Relaxed structures: HfZrSn2S8

One point defect at a time was put into HfZrSn2S8: S vacancy (next to 2 Sn and 1 Zr); Hf-on-Sn antisite; Hf interstitial. The perfect cell has 24 atoms. Its lattice was held, and the atoms relaxed.

HfZrSn2S8 (C2/m), relaxed in optPBE-vdW (VASP):
{"group": "C2/m", "cell": {"a": 12.893, "b": 7.417, "c": 7.355, "beta": 124.55}, "sites": [["Hf", "2b", 0, 0.5, 0], ["S", "4i", 0.2458, 0.5, 0.2424], ["S", "4i", 0.2482, 0.5, 0.7519], ["S", "8j", 0.0008, 0.2581, 0.2488], ["Sn", "4e", 0.25, 0.25, 0], ["Zr", "2d", 0, 0.5, 0.5]]}

A neutral S vacancy (next to 2 Sn and 1 Zr) in HfZrSn2S8 (C2/m), 24-atom cell, relaxed in r2SCAN (our DFT code):
23
Lattice="0 -7.3425 0 6.4168 3.6712 0.0533 -2.0385 3.6712 12.0836" pbc="T T T"
S 1.984 -3.671 1.441
S 5.239 -1.739 1.529
S 5.239 1.739 1.529
Zr 4.712 0 3.268
S 3.327 -1.735 4.543
S 3.327 1.735 4.543
S 0.081 0 4.612
S 0.211 -3.671 4.665
Hf 2.205 0 6.042
Sn -1.006 -1.807 6.105
Sn -1.006 1.807 6.105
S 4.322 0 7.536
S 1.127 -1.767 7.552
S 1.127 1.767 7.552
S 4.348 3.671 7.59
Zr 0.048 0 9.104
S -1.06 -1.786 10.571
S 2.158 0 10.595
S -1.06 1.786 10.571
S 2.254 3.671 10.631
Sn 1.108 -1.801 12.025
Sn 1.108 1.801 12.025
Hf 4.307 3.671 12.093

A neutral S vacancy (next to 2 Sn and 1 Zr) in HfZrSn2S8 (C2/m), 24-atom cell, relaxed in PBEsol (our DFT code):
23
Lattice="0 -7.288 0 6.34 3.644 0.0626 -1.9952 3.644 11.9152" pbc="T T T"
S 1.992 -3.644 1.461
S 5.183 -1.739 1.535
S 5.183 1.739 1.535
Zr 4.639 0 3.252
S 3.247 -1.737 4.465
S 0.065 0 4.528
S 3.247 1.737 4.465
S 0.228 -3.644 4.59
Hf 2.162 0 5.951
Sn 5.327 1.847 6.093
Sn 5.327 5.441 6.093
S 1.131 -1.77 7.472
S 4.231 0 7.48
S 1.131 1.77 7.472
S 4.257 3.644 7.545
Zr 0.044 0 8.947
S -1.02 -1.795 10.444
S 2.217 0 10.365
S -1.02 1.795 10.444
S 2.287 3.644 10.464
Sn 1.169 -1.754 11.816
Sn 1.169 1.754 11.816
Hf 4.31 3.644 11.972

A neutral S vacancy (next to 2 Sn and 1 Zr) in HfZrSn2S8 (C2/m), 24-atom cell, relaxed in optPBE-vdW (VASP):
23
Lattice="0 -7.4171 0 6.4462 3.7085 0.0673 -2.0216 3.7085 12.095" pbc="T T T"
S 1.967 -3.709 1.488
S 5.298 -1.763 1.557
S 5.298 1.763 1.557
Zr 4.747 0 3.292
S 3.323 -1.751 4.526
S 3.323 1.751 4.526
S 0.092 0 4.59
S 0.239 -3.709 4.656
Hf 2.216 0 6.026
Sn -1.011 -1.824 6.122
Sn -1.011 1.824 6.122
S 1.167 -1.786 7.572
S 4.317 0 7.579
S 1.167 1.786 7.572
S 4.366 3.709 7.655
Zr 0.096 0 9.108
S -1.051 -1.805 10.572
S 2.217 0 10.597
S -1.051 1.805 10.572
S 2.3 3.709 10.63
Sn 1.144 -1.813 12.051
Sn 1.144 1.813 12.051
Hf 4.358 3.709 12.114

A neutral Hf-on-Sn antisite in HfZrSn2S8 (C2/m), 24-atom cell, relaxed in r2SCAN (our DFT code):
24
Lattice="0 -7.3425 0 6.4168 3.6712 0.0533 -2.0385 3.6712 12.0836" pbc="T T T"
Hf 0 -3.671 0
Sn 3.208 -1.836 0.027
Hf 3.208 1.836 0.027
S 2.116 -3.682 1.451
S 5.317 -1.777 1.522
S 2.187 0.019 1.503
S 5.296 1.784 1.504
Zr 4.231 0.019 3.05
S -0.041 -3.671 4.553
S 3.251 -1.779 4.594
S 0.044 -0.006 4.608
S 3.239 1.788 4.595
Sn -1.019 -1.836 6.042
Sn -1.019 1.836 6.042
Hf 2.189 0 6.068
S 1.139 -1.788 7.542
S 4.334 0.006 7.529
S 1.128 1.779 7.543
S 4.42 3.671 7.584
Zr 0.147 -0.019 9.087
S -0.918 -1.784 10.633
S 2.191 -0.019 10.634
S -0.939 1.777 10.615
S 2.262 3.682 10.686

A neutral Hf-on-Sn antisite in HfZrSn2S8 (C2/m), 24-atom cell, relaxed in PBEsol (our DFT code):
24
Lattice="0 -7.288 0 6.34 3.644 0.0626 -1.9952 3.644 11.9152" pbc="T T T"
Hf 0 -3.644 0
Sn 3.17 -1.822 0.031
Hf 3.17 1.822 0.031
S 2.084 -3.664 1.465
S 5.272 -1.772 1.532
S 2.128 0.033 1.495
S 5.245 1.792 1.501
Zr 4.168 0.03 3.009
S -0.017 -3.643 4.461
S 3.195 -1.776 4.516
S 0.058 -0.005 4.512
S 3.18 1.795 4.523
Sn -0.998 -1.822 5.958
Hf 2.172 0 5.989
Sn -0.998 1.822 5.958
S 1.165 -1.795 7.454
S 4.286 0.005 7.466
S 1.15 1.776 7.461
S 4.362 3.643 7.516
Zr 0.177 -0.03 8.968
S -0.927 1.772 10.446
S -0.9 -1.792 10.477
S 2.216 -0.033 10.482
S 2.261 3.664 10.513

A neutral Hf-on-Sn antisite in HfZrSn2S8 (C2/m), 24-atom cell, relaxed in optPBE-vdW (VASP):
24
Lattice="0 -7.4171 0 6.4462 3.7085 0.0673 -2.0216 3.7085 12.095" pbc="T T T"
Hf 0 -3.709 0
Sn 3.223 -1.854 0.034
Hf 3.223 1.854 0.034
S 2.117 -3.735 1.476
S 2.179 0.039 1.519
S 5.327 1.81 1.519
S 5.359 -1.79 1.554
Zr 4.238 0.031 3.059
S -0.022 -3.706 4.529
S 3.253 -1.793 4.589
S 0.069 -0.006 4.588
S 3.237 1.812 4.596
Sn -1.011 -1.854 6.047
Sn -1.011 1.854 6.047
Hf 2.212 0 6.081
S 1.187 -1.812 7.567
S 4.356 0.006 7.574
S 1.172 1.793 7.573
S 4.447 3.706 7.633
Zr 0.187 -0.031 9.103
S -0.902 -1.81 10.643
S 2.246 -0.039 10.644
S -0.934 1.79 10.608
S 2.308 3.735 10.687
